Relaxed structures: MnNiCl6

One point defect at a time was put into MnNiCl6: Cl interstitial; H interstitial. The perfect cell has 24 atoms. Its lattice was held, and the atoms relaxed.

MnNiCl6 (P-31m), spin-polarized, relaxed in r2SCAN+rVV10:
{"group": "P-31m", "cell": {"a": 6.024, "c": 5.755}, "sites": [["Cl", "6k", 0, 0.3023, 0.2629], ["Mn", "1b", 0, 0, 0.5], ["Ni", "1a", 0, 0, 0]]}

MnNiCl6 (P-31m), spin-polarized, relaxed in rVV10:
{"group": "P-31m", "cell": {"a": 6.002, "c": 5.8}, "sites": [["Cl", "6k", 0, 0.3071, 0.2627], ["Mn", "1b", 0, 0, 0.5], ["Ni", "1a", 0, 0, 0]]}

A neutral Cl interstitial in MnNiCl6 (P-31m), 24-atom cell, spin-polarized, relaxed in r2SCAN+rVV10:
25
Lattice="-6.0242 0 -5.7545 3.0121 5.2171 -5.7545 3.0121 -5.2171 -5.7545" pbc="T T T"
Mn -0.037 -0.585 -14.441
Cl -2.089 -3.683 -13.12
Cl -1.726 -0.305 -12.972
Cl 1.209 -1.565 -12.838
Cl 1.138 1.824 -12.517
Ni 0.103 0.018 -11.476
Cl -1.361 4.912 -10.156
Cl -0.769 -1.602 -10.029
Cl -0.997 1.534 -10.008
Cl 1.865 0.108 -9.906
Cl -3.049 -3.284 -8.686
Mn -0.003 0.026 -8.639
Cl 1.073 -5.109 -7.466
Cl 0.938 -1.526 -7.293
Cl -1.854 -0.007 -7.323
Cl 0.881 1.612 -7.28
Cl 3.707 3.615 -7.344
Ni 2.835 -5.199 -5.897
Ni -0.037 0.021 -5.809
Cl 1.8 -3.393 -4.856
Cl 1.729 3.652 -4.535
Cl -1.012 -1.526 -4.326
Cl 1.78 -0.007 -4.296
Cl -0.955 1.612 -4.338
Mn -0.071 0.026 -2.979

A neutral Cl interstitial in MnNiCl6 (P-31m), 24-atom cell, spin-polarized, relaxed in rVV10:
25
Lattice="-6.0024 0 -5.7995 3.0012 5.1982 -5.7995 3.0012 -5.1982 -5.7995" pbc="T T T"
Mn -0.037 -0.615 -14.554
Cl -2.052 -3.652 -13.215
Cl -1.745 -0.317 -13.081
Cl 1.219 -1.59 -12.94
Cl 1.152 1.839 -12.59
Ni 0.103 0.015 -11.558
Cl -1.33 4.881 -10.227
Cl -0.771 -1.626 -10.114
Cl -1.023 1.547 -10.093
Cl 1.89 0.113 -9.98
Cl -3.038 -3.253 -8.754
Mn -0.006 0.03 -8.71
Cl 1.038 -5.085 -7.529
Cl 0.948 -1.535 -7.351
Cl -1.878 0.007 -7.379
Cl 3.698 3.573 -7.395
Cl 0.897 1.634 -7.339
Ni 2.824 -5.183 -5.951
Ni -0.037 0.032 -5.855
Cl 1.776 -3.359 -4.918
Cl 1.709 3.608 -4.568
Cl -1.022 -1.535 -4.358
Cl -0.971 1.634 -4.37
Cl 1.804 0.007 -4.331
Mn -0.067 0.03 -2.999

A neutral H interstitial in MnNiCl6 (P-31m), 24-atom cell, spin-polarized, relaxed in r2SCAN+rVV10:
25
Lattice="-6.0242 0 -5.7545 3.0121 5.2171 -5.7545 3.0121 -5.2171 -5.7545" pbc="T T T"
Mn -0.109 -0.188 -14.46
Cl -2.132 -3.633 -12.98
Cl 4.156 -0.021 -13.03
Cl -2.104 3.643 -13.041
Cl 0.944 -1.531 -12.938
Cl -1.763 0.096 -12.915
Cl 1.138 1.847 -12.728
Ni 0.034 -0.003 -11.417
Cl -0.901 -1.564 -9.924
Cl 1.856 -0.008 -9.922
Cl -0.878 1.6 -9.941
Mn 0.028 0.036 -8.572
Cl 0.973 -1.526 -7.204
Cl -1.799 0.065 -7.222
Cl 0.939 1.614 -7.219
H -0.675 -3.881 -7.109
Ni 0.017 0.046 -5.712
Ni 2.974 5.167 -5.744
Cl 1.994 3.455 -4.473
Cl 2.067 -3.697 -4.227
Cl -0.899 -1.549 -4.232
Cl -4.237 -0.058 -4.235
Cl 1.829 0.018 -4.195
Cl -0.927 1.598 -4.206
Mn 0.007 0.027 -2.866

A neutral H interstitial in MnNiCl6 (P-31m), 24-atom cell, spin-polarized, relaxed in rVV10:
25
Lattice="-6.0024 0 -5.7995 3.0012 5.1982 -5.7995 3.0012 -5.1982 -5.7995" pbc="T T T"
Mn -0.118 -0.196 -14.584
Cl -2.107 -3.587 -13.082
Cl 0.936 -1.555 -13.051
Cl 4.113 -0.026 -13.127
Cl -2.073 3.607 -13.138
Cl -1.787 0.091 -13.03
Cl 1.15 1.868 -12.817
Ni 0.023 -0.011 -11.498
Cl -0.921 -1.589 -10.004
Cl 1.872 -0.015 -10.004
Cl -0.898 1.617 -10.021
Mn 0.025 0.04 -8.641
Cl 0.997 -1.535 -7.26
Cl -1.823 0.068 -7.275
Cl 0.945 1.638 -7.273
H -0.645 -3.855 -7.151
Ni 0.018 0.045 -5.756
Ni 2.969 5.155 -5.796
Cl 1.971 3.416 -4.517
Cl 2.048 -3.659 -4.256
Cl -0.905 -1.57 -4.263
Cl -4.196 -0.059 -4.264
Cl 1.856 0.016 -4.228
Cl -0.943 1.614 -4.237
Mn 0.014 0.029 -2.889
